Tetragonal ScYN2 from first principles

This crystal was modelled from ScInN2 (P4/nmm; itself made from ScN by substitution) by replacing In by Y.

How was it computed?
Structure relaxed by r2SCAN in the program VASP. Also run on that structure: all-electron WC (FLEUR). Relaxed separately: PBEsol (Quantum ESPRESSO) and the machine-learned potential SevenNet-0.

Computing times, on virtual CPUs of a shared server
Method | k-points | One run
r2SCAN (VASP) | 11×11×4 | not given
r2SCAN (GPAW) | 11×11×4 | 14 min on 8 CPUs
PBEsol (Quantum ESPRESSO) | 11×11×4 | not given
WC (FLEUR) | 11×11×4 | not given
SCAN (VASP) | 11×11×4 | not given
SevenNet-0 | n/a | under 1 s on 1 CPU
One run is the wall time to compute the 8-atom cell from scratch, at fixed geometry with those k-points, plus any analysis of its bands, orbitals and charges, which differs between methods.

Where are the atoms?
The crystal is tetragonal (P4/nmm). Its primitive cell in extended XYZ format, in Å:
8
Lattice="3.3493 0 0 0 3.3493 0 0 0 9.3934" pbc="T T T"
N 1.675 0 1.281
N 0 1.675 3.62
N 1.675 0 5.774
N 0 1.675 8.113
Sc 1.675 0 3.604
Sc 0 1.675 5.79
Y 1.675 0 8.136
Y 0 1.675 1.258

Y has 6 N at 2.36 to 2.54 Å; Sc has 6 N at 2.17 to 2.37 Å.

What does the calculation predict?
Band gap (eV): r2SCAN gives 0.46, PBEsol gives 0.00, WC gives 0.02
Formation energy (eV/atom): r2SCAN gives −2.061, PBEsol gives −1.930, SevenNet-0 gives −1.797
Volume per atom (Å³): r2SCAN gives 13.17, PBEsol gives 12.83, SevenNet-0 gives 13.27
Bulk modulus (GPa): PBEsol gives 183, SevenNet-0 gives 181
Harmonic-mean hole mass (m_e): r2SCAN gives 0.37
Shear modulus (GPa): PBEsol gives 139, SevenNet-0 gives 101
Debye temperature from elasticity (K): PBEsol gives 723, SevenNet-0 gives 624
Highest TO phonon at Γ (cm⁻¹): PBEsol gives 612, SevenNet-0 gives 602

In r2SCAN the gap is direct; the valence edge is mainly N p; the conduction edge is mainly Sc d and Y d.

What is known of its stability?
At 0 K, PBEsol finds no imaginary vibration at the zone centre.